Relaxed structures: LiNbO3

In LiNbO3, one Nb atom in 8 was replaced by Re, Ir or Bi. All runs used one cell of 40 atoms, in which the atoms and the lattice relaxed.

LiNbO3 (R-3), relaxed in r2SCAN0:
{"group": "R-3", "cell": {"a": 5.18, "c": 14.151}, "sites": [["Li", "6c", 0, 0, 0.143], ["Nb", "6c", 0, 0, 0.3556], ["O", "18f", 0.0154, 0.6362, 0.9226]]}

Re substituting for Nb in LiNbO3 (R-3), 1 in 8, spin-polarized, relaxed in r2SCAN:
{"group": "R3", "cell": {"a": 10.397, "c": 14.191}, "sites": [["Li", "3a", 0, 0, 0.1434], ["Li", "3a", 0, 0, 0.8595], ["Li", "9b", 0.0035, 0.5016, 0.1429], ["Li", "9b", 0.1683, 0.8307, 0.191], ["Nb", "3a", 0, 0, 0.3575], ["Nb", "9b", 0.0014, 0.4999, 0.3549], ["Nb", "9b", 0.1662, 0.8325, 0.9769], ["O", "9b", 0.0068, 0.8188, 0.0762], ["O", "9b", 0.0071, 0.8499, 0.7427], ["O", "9b", 0.0074, 0.3184, 0.0782], ["O", "9b", 0.0205, 0.1714, 0.5899], ["O", "9b", 0.0218, 0.674, 0.5872], ["O", "9b", 0.1513, 0.4755, 0.5881], ["O", "9b", 0.1579, 0.0134, 0.2563], ["O", "9b", 0.1758, 0.1528, 0.4115], ["Re", "3a", 0, 0, 0.6519]]}

Re substituting for Nb in LiNbO3 (R-3), 1 in 8, spin-polarized, relaxed in PBEsol:
{"group": "R3", "cell": {"a": 10.362, "c": 14.162}, "sites": [["Li", "3a", 0, 0, 0.1432], ["Li", "3a", 0, 0, 0.8598], ["Li", "9b", 0.004, 0.5013, 0.143], ["Li", "9b", 0.1676, 0.831, 0.1908], ["Nb", "3a", 0, 0, 0.3566], ["Nb", "9b", 0.0021, 0.5007, 0.3543], ["Nb", "9b", 0.1665, 0.833, 0.9776], ["O", "9b", 0.0056, 0.8494, 0.7429], ["O", "9b", 0.007, 0.8189, 0.0764], ["O", "9b", 0.0076, 0.3182, 0.0783], ["O", "9b", 0.0202, 0.171, 0.5896], ["O", "9b", 0.0219, 0.6743, 0.5873], ["O", "9b", 0.1515, 0.4749, 0.588], ["O", "9b", 0.1576, 0.0132, 0.2561], ["O", "9b", 0.1762, 0.1527, 0.4117], ["Re", "3a", 0, 0, 0.6527]]}

Re substituting for Nb in LiNbO3 (R-3), 1 in 8, spin-polarized, relaxed in r2SCAN+rVV10:
{"group": "R3", "cell": {"a": 10.363, "c": 14.064}, "sites": [["Li", "3a", 0, 0, 0.1433], ["Li", "3a", 0, 0, 0.8593], ["Li", "9b", 0.0035, 0.5011, 0.1428], ["Li", "9b", 0.1677, 0.8309, 0.191], ["Nb", "3a", 0, 0, 0.3581], ["Nb", "9b", 0.0016, 0.5004, 0.3552], ["Nb", "9b", 0.1666, 0.8329, 0.9766], ["O", "9b", 0.0059, 0.8492, 0.7433], ["O", "9b", 0.0073, 0.8198, 0.0768], ["O", "9b", 0.0075, 0.3191, 0.0787], ["O", "9b", 0.02, 0.1718, 0.5892], ["O", "9b", 0.0212, 0.6742, 0.5868], ["O", "9b", 0.1523, 0.4759, 0.5875], ["O", "9b", 0.1574, 0.0122, 0.2559], ["O", "9b", 0.1763, 0.1537, 0.4122], ["Re", "3a", 0, 0, 0.6514]]}

Ir substituting for Nb in LiNbO3 (R-3), 1 in 8, spin-polarized, relaxed in r2SCAN:
{"group": "R3", "cell": {"a": 10.394, "c": 14.191}, "sites": [["Ir", "3a", 0, 0, 0.6574], ["Li", "3a", 0, 0, 0.1436], ["Li", "3a", 0, 0, 0.8593], ["Li", "9b", 0.0057, 0.5031, 0.1427], ["Li", "9b", 0.17, 0.8286, 0.1915], ["Nb", "3a", 0, 0, 0.3575], ["Nb", "9b", 0.0017, 0.4984, 0.3545], ["Nb", "9b", 0.1653, 0.8311, 0.9766], ["O", "9b", 0.0047, 0.8466, 0.7428], ["O", "9b", 0.0062, 0.8182, 0.0753], ["O", "9b", 0.0079, 0.3189, 0.0786], ["O", "9b", 0.021, 0.1714, 0.5903], ["O", "9b", 0.0216, 0.674, 0.5862], ["O", "9b", 0.1503, 0.4744, 0.588], ["O", "9b", 0.1576, 0.0134, 0.2564], ["O", "9b", 0.1761, 0.1531, 0.4113]]}

Ir substituting for Nb in LiNbO3 (R-3), 1 in 8, spin-polarized, relaxed in PBEsol:
{"group": "R3", "cell": {"a": 10.36, "c": 14.163}, "sites": [["Ir", "3a", 0, 0, 0.658], ["Li", "3a", 0, 0, 0.1433], ["Li", "3a", 0, 0, 0.8596], ["Li", "9b", 0.0065, 0.5029, 0.1429], ["Li", "9b", 0.1697, 0.8292, 0.1915], ["Nb", "3a", 0, 0, 0.3564], ["Nb", "9b", 0.0024, 0.4991, 0.3539], ["Nb", "9b", 0.1654, 0.8315, 0.9773], ["O", "9b", 0.0036, 0.8462, 0.743], ["O", "9b", 0.0063, 0.8182, 0.0754], ["O", "9b", 0.0082, 0.3187, 0.0787], ["O", "9b", 0.021, 0.1715, 0.5899], ["O", "9b", 0.0218, 0.6744, 0.5863], ["O", "9b", 0.1504, 0.4738, 0.5879], ["O", "9b", 0.1574, 0.0134, 0.2561], ["O", "9b", 0.1764, 0.1529, 0.4113]]}

Ir substituting for Nb in LiNbO3 (R-3), 1 in 8, spin-polarized, relaxed in r2SCAN+rVV10:
{"group": "R3", "cell": {"a": 10.359, "c": 14.063}, "sites": [["Ir", "3a", 0, 0, 0.6569], ["Li", "3a", 0, 0, 0.1434], ["Li", "3a", 0, 0, 0.8594], ["Li", "9b", 0.0059, 0.5026, 0.1426], ["Li", "9b", 0.1693, 0.8291, 0.1916], ["Nb", "3a", 0, 0, 0.3581], ["Nb", "9b", 0.0019, 0.499, 0.3548], ["Nb", "9b", 0.1656, 0.8315, 0.9763], ["O", "9b", 0.0036, 0.8459, 0.7434], ["O", "9b", 0.0066, 0.8193, 0.0759], ["O", "9b", 0.008, 0.3196, 0.079], ["O", "9b", 0.0207, 0.1717, 0.5895], ["O", "9b", 0.021, 0.6742, 0.5858], ["O", "9b", 0.1513, 0.4748, 0.5873], ["O", "9b", 0.1571, 0.0121, 0.2559], ["O", "9b", 0.1766, 0.154, 0.4119]]}

Ir substituting for Nb in LiNbO3 (R-3), 1 in 8, spin-polarized, relaxed in r2SCAN0:
{"group": "R3", "cell": {"a": 10.337, "c": 14.118}, "sites": [["Ir", "3a", 0, 0, 0.6577], ["Li", "3a", 0, 0, 0.1437], ["Li", "3a", 0, 0, 0.8598], ["Li", "9b", 0.0048, 0.5031, 0.1421], ["Li", "9b", 0.1705, 0.8277, 0.1919], ["Nb", "3a", 0, 0, 0.3572], ["Nb", "9b", 0.0013, 0.4981, 0.3538], ["Nb", "9b", 0.1652, 0.831, 0.977], ["O", "9b", 0.0059, 0.8174, 0.0749], ["O", "9b", 0.0062, 0.848, 0.7424], ["O", "9b", 0.0078, 0.3183, 0.0779], ["O", "9b", 0.0209, 0.1705, 0.5912], ["O", "9b", 0.0225, 0.6741, 0.5866], ["O", "9b", 0.1496, 0.4741, 0.5883], ["O", "9b", 0.1577, 0.0142, 0.2569], ["O", "9b", 0.1759, 0.1528, 0.4109]]}

Ir substituting for Nb in LiNbO3 (R-3), 1 in 8, spin-polarized, relaxed in HSE06:
{"group": "R3", "cell": {"a": 10.374, "c": 14.278}, "sites": [["Ir", "3a", 0, 0, 0.6584], ["Li", "3a", 0, 0, 0.1435], ["Li", "3a", 0, 0, 0.8606], ["Li", "9b", 0.0046, 0.5033, 0.1416], ["Li", "9b", 0.1713, 0.8265, 0.1923], ["Nb", "3a", 0, 0, 0.3563], ["Nb", "9b", 0.0012, 0.4977, 0.3534], ["Nb", "9b", 0.1648, 0.8306, 0.9774], ["O", "9b", 0.0054, 0.8166, 0.0743], ["O", "9b", 0.007, 0.8482, 0.742], ["O", "9b", 0.0077, 0.3179, 0.0774], ["O", "9b", 0.0212, 0.1704, 0.5917], ["O", "9b", 0.0226, 0.6739, 0.587], ["O", "9b", 0.149, 0.474, 0.5889], ["O", "9b", 0.1582, 0.0153, 0.2573], ["O", "9b", 0.1754, 0.1521, 0.4104]]}

Bi substituting for Nb in LiNbO3 (R-3), 1 in 8, relaxed in r2SCAN:
{"group": "R3", "cell": {"a": 10.491, "c": 14.257}, "sites": [["Bi", "3a", 0, 0, 0.6418], ["Li", "3a", 0, 0, 0.1439], ["Li", "3a", 0, 0, 0.8584], ["Li", "9b", 0.0013, 0.4939, 0.858], ["Li", "9b", 0.0065, 0.5035, 0.1439], ["Nb", "3a", 0, 0, 0.3551], ["Nb", "9b", 0.166, 0.8307, 0.978], ["Nb", "9b", 0.1669, 0.3398, 0.6895], ["O", "9b", 0.0083, 0.8199, 0.078], ["O", "9b", 0.0104, 0.3169, 0.0794], ["O", "9b", 0.016, 0.8523, 0.7428], ["O", "9b", 0.0229, 0.1896, 0.5849], ["O", "9b", 0.0235, 0.6732, 0.5892], ["O", "9b", 0.1519, 0.4788, 0.5905], ["O", "9b", 0.1585, 0.0161, 0.2557], ["O", "9b", 0.1736, 0.1512, 0.4104]]}

Bi substituting for Nb in LiNbO3 (R-3), 1 in 8, relaxed in PBEsol:
{"group": "R3", "cell": {"a": 10.47, "c": 14.223}, "sites": [["Bi", "3a", 0, 0, 0.6409], ["Li", "3a", 0, 0, 0.1441], ["Li", "3a", 0, 0, 0.8576], ["Li", "9b", 0.002, 0.4946, 0.8581], ["Li", "9b", 0.006, 0.5029, 0.1436], ["Nb", "3a", 0, 0, 0.3545], ["Nb", "9b", 0.1667, 0.8313, 0.9789], ["Nb", "9b", 0.1678, 0.3404, 0.689], ["O", "9b", 0.0093, 0.8204, 0.0785], ["O", "9b", 0.0106, 0.3164, 0.0796], ["O", "9b", 0.0162, 0.852, 0.7429], ["O", "9b", 0.0234, 0.1913, 0.5844], ["O", "9b", 0.0241, 0.6731, 0.5895], ["O", "9b", 0.1517, 0.4781, 0.5902], ["O", "9b", 0.158, 0.0159, 0.2557], ["O", "9b", 0.1739, 0.1509, 0.4107]]}

Bi substituting for Nb in LiNbO3 (R-3), 1 in 8, relaxed in r2SCAN+rVV10:
{"group": "R3", "cell": {"a": 10.456, "c": 14.124}, "sites": [["Bi", "3a", 0, 0, 0.641], ["Li", "3a", 0, 0, 0.1438], ["Li", "3a", 0, 0, 0.8582], ["Li", "9b", 0.0015, 0.4962, 0.8582], ["Li", "9b", 0.0052, 0.5019, 0.1433], ["Nb", "3a", 0, 0, 0.3557], ["Nb", "9b", 0.1665, 0.8313, 0.9777], ["Nb", "9b", 0.1674, 0.3395, 0.6898], ["O", "9b", 0.009, 0.821, 0.0787], ["O", "9b", 0.0102, 0.3177, 0.0798], ["O", "9b", 0.0146, 0.8515, 0.7435], ["O", "9b", 0.0223, 0.19, 0.5844], ["O", "9b", 0.0226, 0.6733, 0.5888], ["O", "9b", 0.153, 0.4793, 0.5898], ["O", "9b", 0.1579, 0.0148, 0.2552], ["O", "9b", 0.1742, 0.1519, 0.4113]]}

Bi substituting for Nb in LiNbO3 (R-3), 1 in 8, relaxed in r2SCAN0:
{"group": "R3", "cell": {"a": 10.425, "c": 14.18}, "sites": [["Bi", "3a", 0, 0, 0.643], ["Li", "3a", 0, 0, 0.1438], ["Li", "3a", 0, 0, 0.8591], ["Li", "9b", 0.0002, 0.4929, 0.8583], ["Li", "9b", 0.0067, 0.5038, 0.1438], ["Nb", "3a", 0, 0, 0.3547], ["Nb", "9b", 0.1658, 0.8307, 0.9783], ["Nb", "9b", 0.1669, 0.3395, 0.6889], ["O", "9b", 0.0079, 0.819, 0.0776], ["O", "9b", 0.0102, 0.3166, 0.0788], ["O", "9b", 0.0163, 0.8531, 0.7422], ["O", "9b", 0.0228, 0.1874, 0.5856], ["O", "9b", 0.0243, 0.6735, 0.5896], ["O", "9b", 0.1513, 0.4784, 0.5908], ["O", "9b", 0.1587, 0.0166, 0.256], ["O", "9b", 0.1735, 0.1508, 0.4099]]}

Bi substituting for Nb in LiNbO3 (R-3), 1 in 8, relaxed in HSE06:
{"group": "R3", "cell": {"a": 10.469, "c": 14.344}, "sites": [["Bi", "3a", 0, 0, 0.6433], ["Li", "3a", 0, 0, 0.1435], ["Li", "3a", 0, 0, 0.8596], ["Li", "9b", 0.0008, 0.4898, 0.8586], ["Li", "9b", 0.0087, 0.5065, 0.1442], ["Nb", "3a", 0, 0, 0.3538], ["Nb", "9b", 0.1652, 0.8301, 0.9788], ["Nb", "9b", 0.1665, 0.3401, 0.6885], ["O", "9b", 0.0073, 0.8183, 0.0771], ["O", "9b", 0.0104, 0.3159, 0.0785], ["O", "9b", 0.0177, 0.8535, 0.7416], ["O", "9b", 0.0234, 0.1879, 0.5857], ["O", "9b", 0.0252, 0.6733, 0.59], ["O", "9b", 0.1504, 0.4783, 0.5915], ["O", "9b", 0.1593, 0.0177, 0.2563], ["O", "9b", 0.1729, 0.1503, 0.4091]]}
